Hexagonal CaFeP from first principles

The starting structure is that of CaPtP (Pmc21), with Pt replaced by Fe.

Method
VASP relaxed the atoms and the lattice in PBE, with PBE PAW potentials (P, Ca_pv, Fe_pv), a 520 eV cutoff, Gaussian smearing of 0.1 eV and 6×4×4 k-points along the computed cell's own vectors. The spins are collinear and spin–orbit coupling is left out, so no moment has an orbital part. An atom's moment is the part within a sphere round it, so the atoms' moments needn't add up to the cell's. In a test, such moments on V to Ni lay typically 0.2 to 0.4 μB from measured ordered moments. In a test, a search of spin orders like the one below ended with antiparallel spins for three in four known antiferromagnets, and with parallel ones for seven in eight ferromagnets.

Computing times, on virtual CPUs of a shared server
Method | k-points | Work | Runs | Total CPU time
PBE (VASP) | 6×4×4 | 1 cell of 12 atoms, relaxed | 8 | 11 h
A total includes any relaxation, mostly from another method's geometry, and further runs for band edges, spin states, other properties or references, whose cells and meshes can differ.

The PBE formation energy is against the pure elements, each relaxed by the same method, and has no fitted corrections. In a test on known compounds, such values lay typically 0.05 eV per atom from measured enthalpies, and over 0.18 in one case of ten. It doesn't show whether the crystal is stable against other compounds.

Structure
The crystal is hexagonal, P-6m2 (No. 187), with a = 3.879 Å, c = 4.237 Å. These and the sites are of the conventional cell, and the computed one has 12 atoms.

Element | Site | Position | Spin moment in PBE (μB)
P | 1b | 0, 0, 1/2 | −0.01
Ca | 1c | 1/3, 2/3, 0 | −0.03
Fe | 1f | 2/3, 1/3, 1/2 | 1.75

Results
Net spin moment of the 12-atom cell: PBE gives 7.10 μB
Formation energy: PBE gives −0.607 eV/atom
Volume: PBE gives 18.40 Å³ per atom

In PBE the state given has parallel spins, and no gap or one of under 0.1 eV. Its spins started with sizes of 3 μB on Fe. The crystal was first relaxed from a start with parallel spins, and two other patterns of signs were then tried at that geometry. The first state is the one given. The nearest other had antiparallel spins that cancel, and lay 29 meV per atom of Fe above it. An order that wasn't tried may lie lower. The relaxation kept the symmetry of the atoms and their starting spins. Any distortions of under 0.02 Å were then averaged out. The crystal started in the space group Pmc21 and ended in P-6m2.